Relaxed structures: CuTa2O6

Films of CuTa2O6 with (100) faces were cut to different thicknesses. Each has the bulk's composition, and bare surfaces. Indices refer to the conventional cell of the ordered crystal (Imm2). The in-plane lattice was held at the bulk's, and all atoms relaxed.

The (100) surface of CuTa2O6 (Imm2), 5.7 Å film, spin-polarized, relaxed in HSE06:
18
Lattice="5.197 0 0 0 7.4345 0 0 0 18.375" pbc="T T F"
O 2.062 2.29 6.752
O 2.062 5.145 6.752
Cu 3.19 3.717 6.95
O 0.468 0 7.417
O 5.054 3.717 7.411
Ta 0.66 1.868 7.861
Ta 0.66 5.567 7.861
O 4.078 1.753 8.907
O 4.078 5.681 8.907
O 1.479 1.964 9.468
O 1.479 5.471 9.468
Ta 3.259 1.85 10.514
Ta 3.259 5.585 10.514
O 2.456 0 10.964
O 3.067 3.717 10.958
Cu 0.591 0 11.425
O 4.661 1.428 11.623
O 4.661 6.007 11.623

The (100) surface of CuTa2O6 (Imm2), 5.7 Å film, spin-polarized, relaxed in PBEsol:
18
Lattice="5.162 0 0 0 7.3884 0 0 0 18.375" pbc="T T F"
O 2.068 2.277 6.748
O 2.068 5.111 6.748
Cu 3.187 3.694 6.957
O 0.452 0 7.376
O 5.027 3.694 7.394
Ta 0.641 1.859 7.854
Ta 0.641 5.529 7.854
O 4.039 1.748 8.902
O 4.039 5.64 8.902
O 1.458 1.946 9.473
O 1.458 5.442 9.473
Ta 3.222 1.835 10.521
Ta 3.222 5.554 10.521
O 2.446 0 10.981
O 3.033 3.694 10.999
Cu 0.606 0 11.418
O 4.649 1.417 11.627
O 4.649 5.971 11.627

The (100) surface of CuTa2O6 (Imm2), 5.7 Å film, spin-polarized, relaxed in r2SCAN:
18
Lattice="5.1773 0 0 0 7.4179 0 0 0 18.375" pbc="T T F"
O 2.068 2.286 6.749
O 2.068 5.132 6.749
Cu 3.183 3.709 6.98
O 0.474 0 7.403
O 5.037 3.709 7.42
Ta 0.653 1.867 7.86
Ta 0.653 5.551 7.86
O 4.047 1.734 8.896
O 4.047 5.684 8.896
O 1.458 1.975 9.479
O 1.458 5.443 9.479
Ta 3.241 1.842 10.515
Ta 3.241 5.576 10.515
O 2.448 0 10.955
O 3.062 3.709 10.972
Cu 0.594 0 11.395
O 4.657 1.423 11.626
O 4.657 5.995 11.626

The (100) surface of CuTa2O6 (Imm2), 8.5 Å film, spin-polarized, relaxed in HSE06:
27
Lattice="5.197 0 0 0 7.4345 0 0 0 21.2104" pbc="T T F"
O 1.864 2.328 6.46
O 1.864 5.107 6.46
Cu 3.038 3.717 6.76
O 0.549 0 7.348
O 4.853 3.717 7.498
Ta 0.651 1.889 7.781
Ta 0.651 5.546 7.781
O 1.834 2.187 9.111
O 1.834 5.247 9.111
O 4.505 1.398 9.3
O 4.505 6.037 9.3
Cu 0.045 0 10.605
O 2.288 0 10.605
Ta 3.134 1.839 10.605
O 3.444 3.717 10.605
Ta 3.134 5.596 10.605
O 4.505 1.398 11.91
O 4.505 6.037 11.91
O 1.834 2.187 12.1
O 1.834 5.247 12.1
Ta 0.651 1.889 13.43
Ta 0.651 5.546 13.43
O 4.853 3.717 13.712
O 0.549 0 13.862
Cu 3.038 3.717 14.45
O 1.864 2.328 14.75
O 1.864 5.107 14.75

The (100) surface of CuTa2O6 (Imm2), 8.5 Å film, spin-polarized, relaxed in PBEsol:
27
Lattice="5.162 0 0 0 7.3884 0 0 0 21.2104" pbc="T T F"
O 1.858 2.333 6.432
O 1.858 5.055 6.432
Cu 3.042 3.694 6.782
O 0.539 0 7.303
O 4.809 3.694 7.516
Ta 0.637 1.885 7.766
Ta 0.637 5.503 7.766
O 1.839 2.178 9.092
O 1.839 5.211 9.092
O 4.485 1.383 9.292
O 4.485 6.006 9.292
Cu 0.038 0 10.605
O 2.2 0 10.605
Ta 3.1 1.81 10.605
O 3.414 3.694 10.605
Ta 3.1 5.578 10.605
O 4.485 1.383 11.918
O 4.485 6.006 11.918
O 1.839 2.178 12.119
O 1.839 5.211 12.119
Ta 0.637 1.885 13.445
Ta 0.637 5.503 13.445
O 4.809 3.694 13.694
O 0.539 0 13.907
Cu 3.042 3.694 14.428
O 1.858 2.333 14.778
O 1.858 5.055 14.778

The (100) surface of CuTa2O6 (Imm2), 8.5 Å film, spin-polarized, relaxed in r2SCAN:
27
Lattice="5.1773 0 0 0 7.4179 0 0 0 21.2104" pbc="T T F"
O 1.863 2.333 6.446
O 1.863 5.085 6.446
Cu 3.037 3.709 6.788
O 0.553 0 7.328
O 4.827 3.709 7.516
Ta 0.644 1.89 7.774
Ta 0.644 5.528 7.774
O 1.831 2.201 9.105
O 1.831 5.217 9.105
O 4.487 1.386 9.294
O 4.487 6.032 9.294
Cu 0.043 0 10.605
O 2.238 0 10.605
Ta 3.115 1.83 10.605
O 3.454 3.709 10.605
Ta 3.115 5.588 10.605
O 4.487 1.386 11.916
O 4.487 6.032 11.916
O 1.831 2.201 12.106
O 1.831 5.217 12.106
Ta 0.644 1.89 13.437
Ta 0.644 5.528 13.437
O 4.827 3.709 13.695
O 0.553 0 13.882
Cu 3.037 3.709 14.423
O 1.863 2.333 14.765
O 1.863 5.085 14.765

The (100) surface of CuTa2O6 (Imm2), 11.3 Å film, spin-polarized, relaxed in HSE06:
36
Lattice="5.197 0 0 0 7.4345 0 0 0 24.0457" pbc="T T F"
O 1.905 2.321 6.564
O 1.905 5.114 6.564
Cu 3.063 3.717 6.824
O 0.568 0 7.372
O 4.876 3.717 7.507
Ta 0.627 1.884 7.826
Ta 0.627 5.551 7.826
O 4.391 1.392 9.215
O 1.721 2.156 9.249
O 1.721 5.279 9.249
O 4.391 6.042 9.215
Cu 0.014 0 10.439
O 3.487 3.717 10.498
Ta 3.106 1.856 10.641
Ta 3.106 5.578 10.641
O 2.335 0 10.713
O 4.691 1.406 11.752
O 4.691 6.028 11.752
O 2.093 2.311 12.294
O 2.093 5.124 12.294
O 4.934 3.717 13.333
Ta 0.508 1.861 13.405
Ta 0.508 5.574 13.405
O 0.889 0 13.547
Cu 2.613 3.717 13.606
O 4.319 1.562 14.797
O 1.792 2.325 14.831
O 1.792 5.109 14.831
O 4.319 5.873 14.797
Ta 3.226 1.834 16.219
Ta 3.226 5.601 16.219
O 2.277 0 16.538
O 3.167 3.717 16.673
Cu 0.464 0 17.222
O 4.503 1.396 17.481
O 4.503 6.038 17.481

The (100) surface of CuTa2O6 (Imm2), 11.3 Å film, spin-polarized, relaxed in PBEsol:
36
Lattice="5.162 0 0 0 7.3884 0 0 0 24.0457" pbc="T T F"
O 1.899 2.324 6.516
O 1.899 5.064 6.516
Cu 3.067 3.694 6.824
O 0.56 0 7.308
O 4.835 3.694 7.514
Ta 0.618 1.878 7.796
Ta 0.618 5.51 7.796
O 4.376 1.371 9.204
O 1.735 2.154 9.208
O 1.735 5.234 9.208
O 4.376 6.018 9.204
Cu 0.022 0 10.444
O 3.459 3.694 10.495
Ta 3.079 1.828 10.63
Ta 3.079 5.56 10.63
O 2.23 0 10.701
O 4.661 1.401 11.754
O 4.661 5.988 11.754
O 2.08 2.294 12.292
O 2.08 5.095 12.292
O 4.811 3.694 13.345
Ta 0.498 1.866 13.416
Ta 0.498 5.523 13.416
O 0.878 0 13.551
Cu 2.603 3.694 13.602
O 4.316 1.54 14.837
O 1.795 2.324 14.842
O 1.795 5.065 14.842
O 4.316 5.849 14.837
Ta 3.199 1.816 16.25
Ta 3.199 5.572 16.25
O 2.254 0 16.532
O 3.141 3.694 16.738
Cu 0.486 0 17.222
O 4.48 1.37 17.53
O 4.48 6.018 17.53

The (100) surface of CuTa2O6 (Imm2), 11.3 Å film, spin-polarized, relaxed in r2SCAN:
36
Lattice="5.1773 0 0 0 7.4179 0 0 0 24.0457" pbc="T T F"
O 1.912 2.322 6.552
O 1.912 5.096 6.552
Cu 3.066 3.709 6.848
O 0.582 0 7.351
O 4.857 3.709 7.518
Ta 0.623 1.884 7.817
Ta 0.623 5.533 7.817
O 4.362 1.376 9.197
O 1.707 2.176 9.249
O 1.707 5.242 9.249
O 4.362 6.042 9.197
Cu 0.019 0 10.425
O 3.494 3.709 10.497
Ta 3.089 1.848 10.638
Ta 3.089 5.57 10.638
O 2.278 0 10.708
O 4.68 1.4 11.745
O 4.68 6.018 11.745
O 2.092 2.309 12.301
O 2.092 5.109 12.301
O 4.867 3.709 13.338
Ta 0.5 1.861 13.408
Ta 0.5 5.557 13.408
O 0.906 0 13.548
Cu 2.608 3.709 13.62
O 4.296 1.533 14.797
O 1.774 2.333 14.849
O 1.774 5.085 14.849
O 4.296 5.885 14.797
Ta 3.211 1.824 16.228
Ta 3.211 5.593 16.228
O 2.269 0 16.528
O 3.171 3.709 16.695
Cu 0.477 0 17.198
O 4.501 1.387 17.494
O 4.501 6.031 17.494
